Relaxed structures: Ba2Mn2Sb3Bi

Biaxial strain was applied to Ba2Mn2Sb3Bi in the (001) plane. Positive strain is tensile. The atoms and the rest of the lattice relaxed, so that the only stress is the imposed one.

Ba2Mn2Sb3Bi (I4mm), -3% biaxial strain in the (001) plane, spin-polarized, relaxed in PBE (VASP):
{"group": "I4mm", "cell": {"a": 4.357, "c": 25.486}, "sites": [["Ba", "2a", 0, 0, 0.1096], ["Ba", "2a", 0, 0, 0.8877], ["Bi", "2a", 0, 0, 0.6837], ["Mn", "4b", 0, 0.5, 0.2524], ["Sb", "2a", 0, 0, 0.3162], ["Sb", "4b", 0, 0.5, 0.499]]}

Ba2Mn2Sb3Bi (I4mm), -1.5% biaxial strain in the (001) plane, spin-polarized, relaxed in PBE (VASP):
{"group": "I4mm", "cell": {"a": 4.424, "c": 25.151}, "sites": [["Ba", "2a", 0, 0, 0.1105], ["Ba", "2a", 0, 0, 0.8869], ["Bi", "2a", 0, 0, 0.6837], ["Mn", "4b", 0, 0.5, 0.2524], ["Sb", "2a", 0, 0, 0.316], ["Sb", "4b", 0, 0.5, 0.4991]]}

Ba2Mn2Sb3Bi (I4mm), +1.5% biaxial strain in the (001) plane, spin-polarized, relaxed in PBE (VASP):
{"group": "I4mm", "cell": {"a": 4.559, "c": 24.489}, "sites": [["Ba", "2a", 0, 0, 0.1128], ["Ba", "2a", 0, 0, 0.8852], ["Bi", "2a", 0, 0, 0.6839], ["Mn", "4b", 0, 0.5, 0.2522], ["Sb", "2a", 0, 0, 0.3152], ["Sb", "4b", 0, 0.5, 0.4993]]}

Ba2Mn2Sb3Bi (I4mm), +3% biaxial strain in the (001) plane, spin-polarized, relaxed in PBE (VASP):
{"group": "I4mm", "cell": {"a": 4.626, "c": 24.149}, "sites": [["Ba", "2a", 0, 0, 0.1141], ["Ba", "2a", 0, 0, 0.8841], ["Bi", "2a", 0, 0, 0.6841], ["Mn", "4b", 0, 0.5, 0.2522], ["Sb", "2a", 0, 0, 0.3146], ["Sb", "4b", 0, 0.5, 0.4994]]}

Ba2Mn2Sb3Bi (I4mm), +3% biaxial strain in the (001) plane, other dimensions held, spin-polarized, relaxed in PBE (VASP):
{"group": "I4mm", "cell": {"a": 4.626, "c": 24.824}, "sites": [["Ba", "2a", 0, 0, 0.1124], ["Ba", "2a", 0, 0, 0.8855], ["Bi", "2a", 0, 0, 0.6851], ["Mn", "4b", 0, 0.5, 0.2523], ["Sb", "2a", 0, 0, 0.314], ["Sb", "4b", 0, 0.5, 0.4992]]}
